Crystal record: BaSrZn2 (Fm-3m)

The starting structure is a calculated one from the Alexandria database (agm002751528).

How was it computed?
Structure relaxed by r2SCAN in our DFT code. Relaxed separately: PBEsol (our DFT code).

Computing times, on virtual CPUs of a shared AMD EPYC server
Method | k-points | One run
r2SCAN (our DFT code) | 9×9×9 | 22 s on 1 CPU
PBEsol (our DFT code) | 9×9×9 | 18 s on 1 CPU
r2SCAN+rVV10 (our DFT code) | 9×9×9 | 15 s on 1 CPU
r2SCAN-L (VASP) | 9×9×9 | not given
HSE06 (our DFT code) | 7×7×7 | 30 s on 4 CPUs
N12-SX (VASP) | 8×8×8 | not given
One run is the wall time to compute the 4-atom cell from scratch, at fixed geometry with those k-points, plus any analysis of its bands, orbitals and charges, which differs between methods. N12-SX (VASP) takes its exact exchange from every second k-point along each axis.

The plasma energy is the unscreened one, from the bands' slopes on the Fermi surface, which was sampled on a fine grid of its own, and not on the k-mesh. It is not the plasmon's energy, which is shifted by transitions between bands. Among metals that have been measured, Drude fits to optical data mostly come within 10% of such values for simple and noble metals. They are up to about 40% lower for transition metals and their compounds, and lower still for strongly correlated ones. The resistivity is only the part that phonons cause in a perfect, ordered crystal, by the Boltzmann equation with harmonic phonons and no thermal expansion. ABINIT's is scaled to our DFT code's PBEsol plasma energy. In tests, half of 74 compounds measured 1.1 to 2 times r2SCAN's value, or 1.2 to 2.1 times PBEsol's, in part from their defects. A quarter measured more, carbides often several times as much, and a few about a third less than was computed.

Where are the atoms?
data_BaSrZn2
_symmetry_space_group_name_H-M 'Fm-3m'
_symmetry_Int_Tables_number 225
_cell_length_a 7.973
_cell_length_b 7.973
_cell_length_c 7.973
_cell_angle_alpha 90
_cell_angle_beta 90
_cell_angle_gamma 90
loop_
_atom_site_label
_atom_site_fract_x
_atom_site_fract_y
_atom_site_fract_z
Zn1 0.25 0.25 0.25
Sr1 0 0 0.5
Ba1 0 0 0

What does the calculation predict?
Property | Method and value
Formation energy (eV/atom) | r2SCAN gives −0.154, PBEsol gives −0.135
Volume per atom (Å³) | r2SCAN gives 31.67, PBEsol gives 29.93
Resistivity from phonons at 300 K (mean over directions), in μΩ cm | r2SCAN gives 33.2, PBEsol gives 28.3
Drude plasma energy (mean over directions), in eV | r2SCAN gives 4.27, PBEsol gives 4.42

It has no band gap in r2SCAN. It has none in HSE06 or N12-SX either. In ABINIT, PBEsol gives a resistivity from phonons at 300 K (mean over directions) of 30.6 μΩ cm (while in our DFT code it gives 28.3 μΩ cm).

What is known of its stability?
At 0 K, r2SCAN finds no imaginary vibration in a supercell of 32 atoms.